Crystal record: Sb6TeSe3 (Pm)

Sb6TeSe3 was derived from Sb3Te2 (R-3m) by replacing 75% of the Te by Se in an ordered pattern.

How was it computed?
VASP relaxed the cell in r2SCAN, with PBE PAW potentials (Se, Sb, Te), a 450 eV cutoff, Gaussian smearing of 0.1 eV. A copy was also relaxed with PBEsol (VASP) and the machine-learned potential PET-MAD-S 1.6.

Computing times, on virtual CPUs of a shared Intel Xeon server
Method | k-points | One run
r2SCAN (VASP) | 10×6×5 | 2.7 min on 6 CPUs
PBEsol (VASP) | 10×6×5 | 4.3 min on 1 CPU
PET-MAD-S 1.6 | n/a | under 1 s on 1 CPU
One run is the wall time to compute the 10-atom cell from scratch, at fixed geometry with those k-points, plus any analysis of its bands, orbitals and charges, which differs between methods.

The density of states is a broadened average over interpolated bands, and can be 20% or more from the value at the Fermi level itself. The k-mesh alone changes the proportions of a cell here by 7.1%, so axial ratios and single lattice constants are uncertain by about that much.

Where are the atoms?
The crystal is monoclinic, Pm (No. 6), with a = 7.220 Å, b = 4.166 Å, c = 10.341 Å, β = 108.2°. Its sites are Sb 1a (0.990, 0, 0.9907), 1b (0.502, 1/2, 0.9916), 1a (0.801, 0, 0.4235), 1b (0.296, 1/2, 0.4301), 1a (0.214, 0, 0.5967), 1b (0.707, 1/2, 0.5847); Se 1b (0.096, 1/2, 0.8309), 1a (0.588, 0, 0.8203), 1b (0.898, 1/2, 0.1530); Te 1a (0.409, 0, 0.1784).

What is known of its stability?
At 0 K, PET-MAD-S 1.6 finds no imaginary vibration in a supercell of 80 atoms.

What does the calculation predict?
Property | Method and value
Formation energy (eV/atom) | r2SCAN gives −0.100, PBEsol gives −0.105, PET-MAD-S 1.6 gives −0.124
Volume per atom (Å³) | r2SCAN gives 29.55, PBEsol gives 27.92, PET-MAD-S 1.6 gives 29.11
Bulk modulus (GPa) | PET-MAD-S 1.6 gives 44
Density of states within 0.4 eV of E_F (states/eV per atom) | r2SCAN gives 0.40, PBEsol gives 0.45

It has no band gap in r2SCAN, and the states at the Fermi level are mainly Se p and Sb p.